Magnetic moments of Li2ZnCrF7 (Ima2)

The starting structure is that of Na2MgAlF7 (Ima2), with Al replaced by Cr, Mg replaced by Zn, and Na replaced by Li.

Method
VASP relaxed the atoms and the lattice in PBE+U, with PBE PAW potentials (Li_sv, F, Cr_pv, Zn), a 520 eV cutoff, Gaussian smearing of 0.05 eV, U = 3.7 eV on Cr d and 4×4×4 k-points along the computed cell's own vectors. r2SCAN was run once at that geometry, with no U, from the same starting spins. Its potential for Cr has the 3p shell in the core. The spins are collinear and spin–orbit coupling is left out, so no moment has an orbital part. An atom's moment is the part within a sphere round it, so the atoms' moments needn't add up to the cell's. In a test, such moments on V to Ni lay typically 0.2 to 0.4 μB from measured ordered moments. In a test, a search of spin orders like the one below ended with antiparallel spins for three in four known antiferromagnets, and with parallel ones for seven in eight ferromagnets.

Computing times, on virtual CPUs of a shared Intel Xeon server
Method | k-points | Work | Runs | Total CPU time
PBE+U (VASP) | 4×4×4 | 1 cell of 22 atoms, relaxed | 3 | 2 h
r2SCAN (VASP) | 4×4×4 | 1 cell of 22 atoms, fixed geometry | 1 | 1.9 h
A total includes any relaxation, mostly from another method's geometry, and further runs for band edges, spin states, other properties or references, whose cells and meshes can differ.

The atoms moved far, or the cell changed much in shape, as it relaxed. So its bonds may not be those of the starting structure. The PBE+U formation energy is against the pure elements, each relaxed by the same method but with no U on Cr. It includes the fitted corrections of Wang et al. (2021) that the Materials Project uses: −0.462 eV for each F and −1.999 eV for each Cr. In a test on known compounds, such values lay typically 0.05 eV per atom from measured enthalpies, and over 0.18 in one case of ten. It doesn't show whether the crystal is stable against other compounds.

Structure
The crystal is orthorhombic (Ima2). Its 22-atom cell in POSCAR format:
Li2ZnCrF7
1.0
-5.3329 3.4019 3.8153
5.3329 -3.4019 3.8153
5.3329 3.4019 -3.8153
Li F Cr Zn
4 14 2 2
Direct
0.005 0.0977 0.4072
0.6905 0.5977 0.5928
0.9852 0.9852 0
0.9852 0.4852 0.5
0.5119 0.9459 0.3255
0.6204 0.1864 0.6745
0.6204 0.4459 0.934
0.5119 0.6864 0.066
0.1393 0.5758 0.3347
0.2411 0.8047 0.6653
0.2411 0.0758 0.9364
0.1393 0.3047 0.0636
0.9984 0.6327 0.8657
0.767 0.1327 0.1343
0.6559 0.4592 0.3409
0.1183 0.315 0.6591
0.1183 0.9592 0.3033
0.6559 0.815 0.6967
0.3868 0.3868 0
0.3868 0.8868 0.5
0.8857 0.3855 0.0002
0.3853 0.8855 0.9998

Spin moments in μB, in the same order of atoms:
PBE+U: 0.00 0.00 0.00 0.00 0.00 0.00 0.00 0.00 0.00 0.00 0.00 0.00 0.00 0.00 0.00 0.00 0.00 0.00 2.92 2.92 0.00 0.00
r2SCAN: 0.00 0.00 0.00 0.00 0.02 0.02 0.02 0.02 0.01 0.01 0.01 0.01 0.00 0.00 0.00 0.00 0.00 0.00 2.87 2.87 0.00 0.00

Results
Net spin moment of the 22-atom cell: PBE+U gives 6.00 μB, r2SCAN gives 6.00 μB
Formation energy: PBE+U gives −2.965 eV/atom
Volume: PBE+U gives 12.59 Å³ per atom

In PBE+U the state given has parallel spins, and a gap at the computed k-points. Its spins started with sizes of 4 μB on Cr. The crystal was first relaxed from a start with parallel spins, and one other pattern of signs was then tried at that geometry. The first state is the one given. The other had antiparallel spins that cancel, and lay within 1 meV per atom of Cr of it, above or below. So small a difference leaves the true order open. The relaxation kept the symmetry of the atoms and their starting spins. Any distortions of under 0.02 Å were then averaged out.